Computed properties of Y3NiGa3Sn2 (P-62m)

The starting structure is a calculated one from the Alexandria database (agm002227782).

Method
r2SCAN: meta-GGA DFT (our DFT code), gave the structure
HSE06: hybrid DFT (our DFT code), at the r2SCAN geometry
PBEsol: plane-wave DFT (our DFT code), relaxed for itself
SevenNet-0: machine-learned potential, relaxed for itself

Computing times, on virtual CPUs of a shared AMD EPYC server
Method | k-points | One run
r2SCAN (our DFT code) | 5×5×7 | 58 s on 1 CPU
r2SCAN (GPAW) | 5×5×7 | not given
PBEsol (our DFT code) | 5×5×7 | 42 s on 1 CPU
r2SCAN (our DFT code, second run) | 5×5×7 | 35 s on 1 CPU
HSE06 (our DFT code) | 5×5×7 | 2.6 min on 6 CPUs
HSE03 (our DFT code) | 5×5×7 | 2.5 min on 6 CPUs
SevenNet-0 | n/a | under 1 s on 1 CPU
PBEsol+DMFT (w2dynamics) | 8×6×6 | not given
One run is the wall time to compute the 9-atom cell from scratch, at fixed geometry with those k-points, plus any analysis of its bands, orbitals and charges, which differs between methods. DMFT's k-points and times are for primitive cells, which can have fewer atoms, and one run covers its bands and all the iterations of its loop.

The properties listed below are for a state with no moment on Ni. HSE06 tends to make a metal's bands too wide and its moments too large, so a GGA is often nearer to measurement. The density of states is a broadened average over interpolated bands, and can be 20% or more from the value at the Fermi level itself.

Properties
Property | r2SCAN | HSE06 | PBEsol | SevenNet-0
Formation energy (eV/atom) | −0.679 | n/a | −0.681 | −0.645
Volume per atom (Å³) | 21.56 | n/a | 20.90 | 21.54
Bulk modulus (GPa) | n/a | n/a | 77 | 63
Density of states at E_F (states/eV per atom) | 0.46 | 0.39 | 0.48 | n/a
Shear modulus (GPa) | n/a | n/a | 40 | 15
Debye temperature from elasticity (K) | n/a | n/a | 290 | 184
Highest phonon at Γ (cm⁻¹) | n/a | n/a | 199 | 161

It has no band gap in r2SCAN, and the states at the Fermi level are mainly Y d and Ni d. It has none in HSE06 or HSE03 either. Dynamical mean-field theory (PBEsol+DMFT in w2dynamics; U = 8.5 eV and J = 0.93 eV on Ni d) describes the paramagnet at 600 K. Such results depend on U and J. The paramagnet is a Fermi liquid. It has a mass enhancement of 1.1 and no large unscreened d moment.

Stability
At 0 K, PBEsol finds no imaginary vibration at the zone centre.

Structure
data_Y3NiGa3Sn2
_symmetry_space_group_name_H-M 'P-62m'
_symmetry_Int_Tables_number 189
_cell_length_a 7.261
_cell_length_b 7.261
_cell_length_c 4.25
_cell_angle_alpha 90
_cell_angle_beta 90
_cell_angle_gamma 120
loop_
_atom_site_label
_atom_site_fract_x
_atom_site_fract_y
_atom_site_fract_z
Ni1 0 0 0
Ga1 0 0.7828 0.5
Y1 0 0.3761 0
Sn1 0.3333 0.6667 0.5